Relaxed structures: In4GaAs4Sb

Films of In4GaAs4Sb with (010) faces were cut to different thicknesses. Each has the bulk's composition, and bare surfaces. Indices refer to the conventional cell of the ordered crystal (Cm). The in-plane lattice was held at the bulk's, and all atoms relaxed.

In4GaAs4Sb (Cm), relaxed in PBEsol:
{"group": "Cm", "cell": {"a": 14.238, "b": 4.306, "c": 10.54, "beta": 119.35}, "sites": [["As", "2a", 0.013, 0, 0.0262], ["As", "2a", 0.0933, 0.5, 0.3824], ["As", "2a", 0.2051, 0, 0.8], ["As", "2a", 0.2866, 0.5, 0.1878], ["Ga", "2a", 0.1019, 0.5, 0.1542], ["In", "2a", 0.013, 0, 0.7765], ["In", "2a", 0.1874, 0, 0.539], ["In", "2a", 0.3051, 0.5, 0.9495], ["In", "2a", 0.3926, 0, 0.3316], ["Sb", "2a", 0.4019, 0, 0.6027]]}

In4GaAs4Sb (Cm), relaxed in r2SCAN+D3(BJ)-ATM:
{"group": "Cm", "cell": {"a": 14.234, "b": 4.302, "c": 10.54, "beta": 119.31}, "sites": [["As", "2a", 0.2137, 0, 0.8123], ["As", "2a", 0.2947, 0.5, 0.2], ["As", "2a", 0.4069, 0, 0.6179], ["As", "2a", 0.4869, 0.5, 0.9737], ["Ga", "2a", 0.398, 0, 0.8455], ["In", "2a", 0.1076, 0.5, 0.6685], ["In", "2a", 0.1948, 0, 0.0503], ["In", "2a", 0.3126, 0.5, 0.4611], ["In", "2a", 0.4868, 0.5, 0.2234], ["Sb", "2a", 0.098, 0.5, 0.3973]]}

The (010) surface of In4GaAs4Sb (Cm), 4.3 Å film, relaxed in r2SCAN:
20
Lattice="12.9698 -0.0039 0 -2.9234 10.172 0 0 0 15.1527" pbc="T T F"
Sb -0.615 7.028 5.81
As 3.899 0.984 6.167
As 10.95 2.781 6.367
As 5.195 5.088 6.395
As 6.76 9.16 6.433
In -0.234 4.567 7.117
In 1.249 8.712 7.077
Ga 11.302 0.575 7.339
In 5.485 2.675 7.392
In 6.971 6.727 7.416
In 1.948 1.643 7.737
Ga 3.355 5.663 7.814
In 10.509 7.759 7.761
In 4.789 9.651 8.036
In 9.195 3.624 8.075
As 1.736 4.076 8.72
As 0.172 0.004 8.758
As 3.004 7.869 8.785
As 8.922 6.068 8.986
Sb 7.332 1.941 9.343

The (010) surface of In4GaAs4Sb (Cm), 4.3 Å film, relaxed in PBEsol:
20
Lattice="12.9104 0.0001 0 -2.9069 10.1313 0 0 0 15.1527" pbc="T T F"
Sb -0.602 7.002 5.832
As 3.871 0.976 6.164
As 10.914 2.776 6.344
As 5.169 5.068 6.364
As 6.736 9.125 6.403
In -0.228 4.549 7.14
In 1.246 8.681 7.108
Ga 11.251 0.575 7.344
In 5.453 2.669 7.388
In 6.935 6.703 7.405
In 1.934 1.637 7.748
Ga 3.343 5.641 7.808
In 10.454 7.735 7.765
In 9.154 3.616 8.045
In 4.773 9.615 8.013
As 0.167 0.002 8.788
As 1.734 4.06 8.75
As 3.005 7.841 8.809
As 8.873 6.042 8.988
Sb 7.307 1.936 9.321

The (010) surface of In4GaAs4Sb (Cm), 4.3 Å film, relaxed in r2SCAN+D3(BJ)-ATM:
20
Lattice="12.9145 -0.0042 0 -2.9112 10.1302 0 0 0 15.1527" pbc="T T F"
Sb -0.613 7.001 5.803
As 3.881 0.98 6.16
As 10.903 2.77 6.355
As 5.168 5.067 6.385
As 6.728 9.122 6.419
In -0.23 4.549 7.116
In 1.246 8.674 7.079
Ga 11.255 0.571 7.334
In 5.464 2.664 7.391
In 6.942 6.698 7.411
In 1.941 1.635 7.742
Ga 3.342 5.639 7.819
In 10.466 7.727 7.762
In 4.772 9.612 8.036
In 9.159 3.607 8.074
As 1.727 4.059 8.734
As 0.166 0.004 8.768
As 2.99 7.838 8.798
As 8.883 6.043 8.993
Sb 7.3 1.933 9.35

The (010) surface of In4GaAs4Sb (Cm), 6.5 Å film, relaxed in r2SCAN:
30
Lattice="12.9698 -0.0039 0 -2.9234 10.172 0 0 0 17.3054" pbc="T T F"
Sb -0.823 7.099 6.052
As 3.472 1.024 6.236
As 10.896 2.814 6.285
As 6.623 9.227 6.288
As 4.809 5.289 6.39
In 5.328 2.758 6.82
In -0.141 4.497 6.855
In 6.975 6.7 6.908
In 1.29 8.763 6.853
Ga 11.344 0.535 6.999
In 2.358 1.45 8.653
Sb 7.332 1.987 8.653
In 9.76 3.421 8.653
As 1.752 4.059 8.653
Ga 3.779 5.579 8.653
As 8.843 5.962 8.653
In -1.996 7.568 8.653
As 3.1 8 8.653
In 5.345 9.489 8.653
As -2.825 10.14 8.653
Ga 11.344 0.535 10.306
In 6.975 6.7 10.397
In 5.328 2.758 10.486
In -0.141 4.497 10.45
In 1.29 8.763 10.452
As 4.809 5.289 10.915
As 10.896 2.814 11.02
As 6.623 9.227 11.017
As 3.472 1.024 11.07
Sb -0.823 7.099 11.254

The (010) surface of In4GaAs4Sb (Cm), 6.5 Å film, relaxed in PBEsol:
30
Lattice="12.9104 0.0001 0 -2.9069 10.1313 0 0 0 17.3054" pbc="T T F"
Sb -0.824 7.075 6.063
As 3.449 1.019 6.232
As 10.832 2.813 6.279
As 6.587 9.197 6.283
As 4.778 5.272 6.386
In 5.299 2.748 6.844
In -0.15 4.482 6.879
In 6.936 6.679 6.929
In 1.282 8.73 6.88
Ga 11.291 0.54 7.014
In 2.368 1.438 8.653
Sb 7.313 1.978 8.653
In 9.738 3.409 8.653
As 1.753 4.038 8.653
Ga 3.78 5.549 8.653
As 8.812 5.939 8.653
In -1.97 7.534 8.653
As 3.103 7.966 8.653
In 5.347 9.447 8.653
As -2.793 10.097 8.653
Ga 11.291 0.54 10.291
In -0.15 4.482 10.426
In 6.936 6.679 10.376
In 1.282 8.73 10.425
In 5.299 2.748 10.461
As 4.778 5.272 10.919
As 10.832 2.813 11.026
As 6.587 9.197 11.023
As 3.449 1.019 11.073
Sb -0.824 7.075 11.243

The (010) surface of In4GaAs4Sb (Cm), 6.5 Å film, relaxed in r2SCAN+D3(BJ)-ATM:
30
Lattice="12.9145 -0.0042 0 -2.9112 10.1302 0 0 0 17.3054" pbc="T T F"
Sb -0.826 7.073 6.05
As 3.45 1.022 6.234
As 10.846 2.804 6.283
As 6.591 9.189 6.286
As 4.782 5.27 6.389
In 5.306 2.746 6.82
In -0.137 4.479 6.854
In 6.948 6.669 6.908
In 1.286 8.726 6.853
Ga 11.298 0.531 6.998
In 2.351 1.442 8.653
Sb 7.302 1.977 8.653
In 9.725 3.405 8.653
As 1.745 4.044 8.653
Ga 3.765 5.556 8.653
As 8.808 5.935 8.653
In -1.981 7.537 8.653
As 3.086 7.967 8.653
In 5.328 9.447 8.653
As -2.813 10.098 8.653
Ga 11.298 0.531 10.308
In 6.948 6.669 10.397
In 5.306 2.746 10.486
In -0.137 4.479 10.451
In 1.286 8.726 10.452
As 4.782 5.27 10.916
As 10.846 2.804 11.022
As 6.591 9.189 11.019
As 3.45 1.022 11.072
Sb -0.826 7.073 11.255

The (010) surface of In4GaAs4Sb (Cm), 8.6 Å film, relaxed in r2SCAN:
40
Lattice="12.9698 -0.0039 0 -2.9234 10.172 0 0 0 19.4581" pbc="T T F"
Sb -0.798 7.095 5.968
As 3.481 0.999 6.233
As 10.915 2.832 6.272
As 6.651 9.236 6.261
As 4.775 5.271 6.375
In 5.279 2.763 6.928
In -0.189 4.539 6.99
In 6.877 6.724 7.016
In 1.233 8.748 6.983
Ga 11.285 0.583 7.123
In -2.177 7.669 8.398
In 2.271 1.462 8.548
In 9.644 3.504 8.502
In 5.235 9.518 8.489
Ga 3.684 5.565 8.569
Sb 7.282 2.005 8.704
As 1.693 4.061 8.746
As 8.75 6.008 8.689
As 3.064 7.98 8.706
As 0.001 0.038 8.784
As 5.024 5.122 10.674
As 6.717 9.145 10.712
As 3.727 0.924 10.769
As 11.011 2.892 10.752
Sb -0.665 7.093 10.754
Ga 11.631 0.477 10.889
In 7.295 6.546 10.911
In 0.211 4.434 10.969
In 1.697 8.591 10.956
In 5.77 2.581 11.06
Ga 3.338 5.671 12.335
In 1.854 1.639 12.442
In 9.179 3.661 12.476
In 10.302 7.847 12.53
In 4.834 9.623 12.469
As 12.721 0.183 13.083
As 1.628 4.152 13.197
As 8.504 6.083 13.225
As 2.969 7.92 13.186
Sb 7.148 2.007 13.49

The (010) surface of In4GaAs4Sb (Cm), 8.6 Å film, relaxed in PBEsol:
40
Lattice="12.9104 0.0001 0 -2.9069 10.1313 0 0 0 19.4581" pbc="T T F"
Sb -0.79 7.066 5.981
As 3.462 0.992 6.238
As 10.86 2.831 6.264
As 6.617 9.205 6.256
As 4.748 5.252 6.371
In 5.25 2.754 6.96
In -0.198 4.524 7.023
In 6.837 6.704 7.042
In 1.221 8.715 7.022
Ga 11.228 0.588 7.14
In -2.161 7.64 8.396
In 9.609 3.492 8.498
In 5.219 9.481 8.486
In 2.27 1.454 8.553
Ga 3.676 5.539 8.569
Sb 7.254 2 8.721
As 8.717 5.986 8.696
As 3.06 7.947 8.723
As 0.009 0.037 8.795
As 1.691 4.041 8.763
As 10.968 2.882 10.735
As 5.011 5.103 10.663
Sb -0.654 7.065 10.737
As 6.692 9.106 10.695
As 3.715 0.92 10.762
Ga 11.584 0.473 10.889
In 7.271 6.519 10.905
In 0.217 4.415 10.972
In 1.701 8.558 10.96
In 5.748 2.574 11.062
Ga 3.319 5.654 12.318
In 1.835 1.638 12.416
In 9.13 3.65 12.436
In 4.804 9.59 12.435
In 10.251 7.82 12.498
As 12.657 0.187 13.087
As 1.615 4.139 13.202
As 8.464 6.058 13.22
As 2.951 7.897 13.194
Sb 7.119 2.001 13.477

The (010) surface of In4GaAs4Sb (Cm), 8.6 Å film, relaxed in r2SCAN+D3(BJ)-ATM:
40
Lattice="12.9145 -0.0042 0 -2.9112 10.1302 0 0 0 19.4581" pbc="T T F"
Sb -0.799 7.066 5.968
As 3.46 0.996 6.232
As 10.869 2.821 6.27
As 6.623 9.197 6.257
As 4.747 5.252 6.374
In 5.256 2.752 6.933
In -0.185 4.522 6.997
In 6.848 6.693 7.02
In 1.227 8.712 6.989
Ga 11.239 0.579 7.126
In -2.165 7.638 8.398
In 2.263 1.456 8.548
In 9.607 3.488 8.5
In 5.214 9.478 8.485
Ga 3.669 5.542 8.57
Sb 7.251 1.997 8.709
As 8.713 5.982 8.695
As 3.051 7.947 8.712
As 0.001 0.038 8.79
As 1.687 4.044 8.755
As 10.964 2.879 10.746
As 5.003 5.101 10.668
Sb -0.662 7.064 10.749
As 6.688 9.107 10.703
As 3.711 0.919 10.763
Ga 11.582 0.474 10.888
In 7.265 6.519 10.91
In 0.212 4.415 10.973
In 1.694 8.556 10.958
In 5.748 2.571 11.06
Ga 3.326 5.646 12.332
In 1.847 1.63 12.438
In 9.14 3.645 12.469
In 10.257 7.815 12.526
In 4.816 9.585 12.461
As 12.66 0.185 13.084
As 1.621 4.134 13.201
As 8.461 6.059 13.226
As 2.956 7.888 13.189
Sb 7.114 1.999 13.49
